Relaxed structures: YWN3

In YWN3, every Y atom was replaced by Al, In, La or Lu. Each began in the structure of YWN3, and the atoms and the lattice relaxed within its symmetry.

YWN3 (P21/m), relaxed in PBEsol (our DFT code):
{"group": "P2_1/m", "cell": {"a": 5.684, "b": 3.605, "c": 7.892, "beta": 107.96}, "sites": [["N", "2e", 0.071, 0.75, 0.6531], ["N", "2e", 0.3642, 0.25, 0.9114], ["N", "2e", 0.4391, 0.25, 0.3382], ["W", "2e", 0.3837, 0.75, 0.8198], ["Y", "2e", 0.2041, 0.75, 0.4024]]}

YWN3 (P21/m), relaxed in MS0 (VASP):
{"group": "P2_1/m", "cell": {"a": 5.727, "b": 3.631, "c": 7.935, "beta": 108.17}, "sites": [["N", "2e", 0.0728, 0.75, 0.6542], ["N", "2e", 0.3675, 0.25, 0.911], ["N", "2e", 0.4381, 0.25, 0.3371], ["W", "2e", 0.385, 0.75, 0.8196], ["Y", "2e", 0.2029, 0.75, 0.4011]]}

AlWN3 (P21/m), relaxed in r2SCAN (our DFT code):
{"group": "P2_1/m", "cell": {"a": 5.518, "b": 3.063, "c": 7.807, "beta": 99.23}, "sites": [["Al", "2e", 0.1768, 0.25, 0.615], ["N", "2e", 0.0725, 0.25, 0.3672], ["N", "2e", 0.2512, 0.75, 0.0708], ["N", "2e", 0.3967, 0.75, 0.6697], ["W", "2e", 0.2945, 0.25, 0.206]]}

AlWN3 (P21/m), relaxed in MS0 (VASP):
{"group": "P2_1/m", "cell": {"a": 5.524, "b": 3.057, "c": 7.947, "beta": 98.51}, "sites": [["Al", "2e", 0.1737, 0.25, 0.6132], ["N", "2e", 0.0758, 0.25, 0.3704], ["N", "2e", 0.2547, 0.75, 0.0769], ["N", "2e", 0.3913, 0.75, 0.6686], ["W", "2e", 0.2999, 0.25, 0.2109]]}

InWN3 (P21/m), relaxed in MS0 (VASP):
{"group": "P2_1/m", "cell": {"a": 5.766, "b": 3.434, "c": 7.912, "beta": 100.42}, "sites": [["In", "2e", 0.1323, 0.75, 0.3668], ["N", "2e", 0.1357, 0.75, 0.6461], ["N", "2e", 0.3417, 0.25, 0.303], ["N", "2e", 0.3714, 0.25, 0.9133], ["W", "2e", 0.4155, 0.75, 0.8168]]}

LaWN3 (P21/m), relaxed in PBEsol (our DFT code):
{"group": "P2_1/m", "cell": {"a": 5.77, "b": 3.91, "c": 7.646, "beta": 108.26}, "sites": [["La", "2e", 0.2018, 0.75, 0.3664], ["N", "2e", 0.0967, 0.75, 0.6778], ["N", "2e", 0.4366, 0.25, 0.3552], ["N", "2e", 0.494, 0.25, 0.8882], ["W", "2e", 0.4121, 0.75, 0.823]]}

LaWN3 (P21/m), relaxed in MS0 (VASP):
{"group": "P2_1/m", "cell": {"a": 5.845, "b": 3.914, "c": 7.788, "beta": 109.36}, "sites": [["La", "2e", 0.1999, 0.75, 0.3705], ["N", "2e", 0.0987, 0.75, 0.6756], ["N", "2e", 0.4348, 0.25, 0.3502], ["N", "2e", 0.4892, 0.25, 0.8914], ["W", "2e", 0.4135, 0.75, 0.8228]]}

LuWN3 (P21/m), relaxed in r2SCAN (our DFT code):
{"group": "P2_1/m", "cell": {"a": 5.638, "b": 3.46, "c": 7.735, "beta": 103.12}, "sites": [["Lu", "2e", 0.2195, 0.75, 0.4101], ["N", "2e", 0.0571, 0.75, 0.658], ["N", "2e", 0.332, 0.25, 0.9296], ["N", "2e", 0.4557, 0.25, 0.3402], ["W", "2e", 0.3525, 0.75, 0.8225]]}

LuWN3 (P21/m), relaxed in MS0 (VASP):
{"group": "P2_1/m", "cell": {"a": 5.647, "b": 3.466, "c": 7.772, "beta": 103.65}, "sites": [["Lu", "2e", 0.2177, 0.75, 0.4126], ["N", "2e", 0.0594, 0.75, 0.6582], ["N", "2e", 0.3351, 0.25, 0.9291], ["N", "2e", 0.4511, 0.25, 0.3404], ["W", "2e", 0.3589, 0.75, 0.8225]]}

LaWN3 (P21/m), held on the lattice of YWN3, relaxed in PBEsol (our DFT code):
{"group": "P2_1/m", "cell": {"a": 5.684, "b": 3.605, "c": 7.893, "beta": 107.97}, "sites": [["La", "2e", 0.1929, 0.75, 0.3778], ["N", "2e", 0.0763, 0.75, 0.6493], ["N", "2e", 0.3367, 0.25, 0.9145], ["N", "2e", 0.4454, 0.25, 0.3268], ["W", "2e", 0.3752, 0.75, 0.8257]]}

LaWN3 (P21/m), held on the lattice of YWN3, relaxed in r2SCAN (our DFT code):
{"group": "P2_1/m", "cell": {"a": 5.714, "b": 3.632, "c": 7.923, "beta": 108.27}, "sites": [["La", "2e", 0.19, 0.75, 0.3749], ["N", "2e", 0.0785, 0.75, 0.6509], ["N", "2e", 0.3407, 0.25, 0.9126], ["N", "2e", 0.4438, 0.25, 0.3247], ["W", "2e", 0.3773, 0.75, 0.8252]]}

LaWN3 (P21/m), held on the lattice of YWN3, relaxed in MS0 (VASP):
{"group": "P2_1/m", "cell": {"a": 5.727, "b": 3.631, "c": 7.935, "beta": 108.18}, "sites": [["La", "2e", 0.1919, 0.75, 0.3783], ["N", "2e", 0.0777, 0.75, 0.6516], ["N", "2e", 0.3416, 0.25, 0.9142], ["N", "2e", 0.4434, 0.25, 0.3259], ["W", "2e", 0.3781, 0.75, 0.8255]]}
